Relaxed structures: MgGeO3

In MgGeO3, one Mg atom in 6 was replaced by Ti or Mo. All runs used one cell of 30 atoms, in which the atoms and the lattice relaxed.

Ti substituting for Mg in MgGeO3 (Cmcm), 1 in 6, spin-polarized, relaxed in r2SCAN:
{"group": "Amm2", "cell": {"a": 6.934, "b": 8.504, "c": 9.43}, "sites": [["Ge", "4c", 0.2499, 0, 0.3347], ["Ge", "8f", 0.2489, 0.1677, 0.8321], ["Mg", "2a", 0, 0, 0.5935], ["Mg", "4d", 0, 0.1679, 0.096], ["Mg", "4e", 0.5, 0.1652, 0.5724], ["O", "2a", 0, 0, 0.2505], ["O", "2b", 0.5, 0, 0.4169], ["O", "4c", 0.1977, 0, 0.9654], ["O", "4c", 0.3093, 0, 0.7029], ["O", "4d", 0, 0.1651, 0.751], ["O", "4e", 0.5, 0.1715, 0.9133], ["O", "8f", 0.1901, 0.167, 0.4646], ["O", "8f", 0.3075, 0.1666, 0.2034], ["Ti", "2b", 0.5, 0, 0.0672]]}

Ti substituting for Mg in MgGeO3 (Cmcm), 1 in 6, spin-polarized, relaxed in PBEsol:
{"group": "Amm2", "cell": {"a": 6.953, "b": 8.558, "c": 9.429}, "sites": [["Ge", "4c", 0.2498, 0, 0.3346], ["Ge", "8f", 0.2491, 0.168, 0.8318], ["Mg", "2a", 0, 0, 0.5934], ["Mg", "4d", 0, 0.1675, 0.0954], ["Mg", "4e", 0.5, 0.1648, 0.5724], ["O", "2a", 0, 0, 0.2496], ["O", "2b", 0.5, 0, 0.4174], ["O", "4c", 0.1997, 0, 0.9681], ["O", "4c", 0.3091, 0, 0.7018], ["O", "4d", 0, 0.1656, 0.7499], ["O", "4e", 0.5, 0.1685, 0.9173], ["O", "8f", 0.1909, 0.1671, 0.4651], ["O", "8f", 0.3099, 0.1643, 0.2009], ["Ti", "2b", 0.5, 0, 0.0689]]}

Ti substituting for Mg in MgGeO3 (Cmcm), 1 in 6, spin-polarized, relaxed in r2SCAN+D3(BJ)-ATM:
{"group": "Amm2", "cell": {"a": 6.918, "b": 8.486, "c": 9.404}, "sites": [["Ge", "4c", 0.2499, 0, 0.3347], ["Ge", "8f", 0.2489, 0.1678, 0.832], ["Mg", "2a", 0, 0, 0.5931], ["Mg", "4d", 0, 0.168, 0.0956], ["Mg", "4e", 0.5, 0.1653, 0.5729], ["O", "2a", 0, 0, 0.2504], ["O", "2b", 0.5, 0, 0.4171], ["O", "4c", 0.1975, 0, 0.9657], ["O", "4c", 0.3095, 0, 0.7026], ["O", "4d", 0, 0.165, 0.7509], ["O", "4e", 0.5, 0.1717, 0.9132], ["O", "8f", 0.1899, 0.167, 0.4649], ["O", "8f", 0.3077, 0.1668, 0.2033], ["Ti", "2b", 0.5, 0, 0.0672]]}

Mo substituting for Mg in MgGeO3 (Cmcm), 1 in 6, spin-polarized, relaxed in r2SCAN:
30
Lattice="4.2545 -4.7739 0.0342 -4.2545 -4.7739 0.0342 0 0.0506 -7.0132" pbc="T T T"
Ge 1.403 -4.727 -6.96
O -2.851 -3.474 -6.566
O -0.035 -3.499 -6.579
O 2.841 -3.499 -6.579
Mg -0.032 -6.969 -5.364
Mg -1.416 -2.195 -5.398
O -0.021 -0.689 -5.264
O -1.427 -5.463 -5.23
O 1.403 -5.543 -5.235
Mo 1.403 -2.205 -4.884
O -2.851 -3.496 -3.861
O 0.046 -3.559 -3.845
O 2.761 -3.559 -3.845
Ge -1.404 -4.693 -3.455
Ge -0.045 -9.467 -3.421
Ge 1.403 -4.829 -3.431
O -2.851 -5.961 -3.074
O -0.038 -6.004 -3.046
O 2.844 -6.004 -3.046
Mg 1.403 -7.26 -1.841
O -0.012 -8.724 -1.689
O 1.403 -3.991 -1.674
O -1.436 -3.95 -1.723
Mg -0.019 -2.51 -1.576
Mg -1.429 -7.284 -1.542
O -2.851 -5.972 -0.453
O -0.042 -6.018 -0.368
O 2.848 -6.018 -0.368
Ge 0 -9.528 0.045
Ge -1.448 -4.754 0.01

Mo substituting for Mg in MgGeO3 (Cmcm), 1 in 6, spin-polarized, relaxed in PBEsol:
30
Lattice="4.2816 -4.773 0.026 -4.2816 -4.773 0.026 0 0.0385 -7.0277" pbc="T T T"
Ge 1.412 -4.724 -6.971
O -2.87 -3.483 -6.599
O -0.035 -3.499 -6.585
O 2.859 -3.499 -6.585
Mg -0.018 -6.99 -5.382
Mg -1.439 -2.217 -5.408
O -1.45 -5.518 -5.253
O -0.007 -0.745 -5.279
O 1.412 -5.555 -5.247
Mo 1.412 -2.209 -4.897
O -2.87 -3.478 -3.892
O 0.067 -3.534 -3.864
O 2.757 -3.534 -3.864
Ge -1.41 -4.685 -3.474
Ge -0.047 -9.458 -3.448
Ge 1.412 -4.842 -3.438
O -2.87 -5.985 -3.113
O -0.041 -6.011 -3.059
O 2.866 -6.011 -3.059
Mg 1.412 -7.253 -1.783
O -0.015 -8.713 -1.71
O 1.412 -3.984 -1.681
O -1.443 -3.94 -1.736
Mg -1.442 -7.278 -1.586
Mg -0.016 -2.505 -1.612
O -2.87 -5.984 -0.482
O -0.031 -6.027 -0.374
O 2.855 -6.027 -0.374
Ge -0.003 -9.537 0.021
Ge -1.454 -4.764 -0.005

Mo substituting for Mg in MgGeO3 (Cmcm), 1 in 6, spin-polarized, relaxed in r2SCAN+D3(BJ)-ATM:
30
Lattice="4.233 -4.7639 0.0389 -4.233 -4.7639 0.0389 0 0.0576 -6.9837" pbc="T T T"
Ge 1.396 -4.709 -6.922
O -0.03 -3.486 -6.547
O 2.822 -3.486 -6.547
O -2.837 -3.45 -6.545
Mg -0.043 -6.953 -5.306
Mg -1.398 -2.189 -5.345
O 1.396 -5.529 -5.205
O -1.419 -5.427 -5.21
O -0.022 -0.664 -5.249
Mo 1.396 -2.2 -4.874
O 0.047 -3.552 -3.817
O 2.745 -3.552 -3.817
O -2.837 -3.476 -3.843
Ge -0.04 -9.442 -3.402
Ge 1.396 -4.824 -3.409
Ge -1.401 -4.678 -3.44
O -2.837 -5.943 -3.057
O -0.047 -5.999 -3.032
O 2.839 -5.999 -3.032
Mg 1.396 -7.237 -1.765
O -0.012 -8.706 -1.673
O 1.396 -3.988 -1.663
O -1.428 -3.942 -1.712
Mg -1.424 -7.261 -1.558
Mg -0.017 -2.497 -1.597
O -2.837 -5.959 -0.452
O -0.038 -6.011 -0.368
O 2.83 -6.011 -0.368
Ge -1.439 -4.743 0.014
Ge -0.002 -9.507 0.053
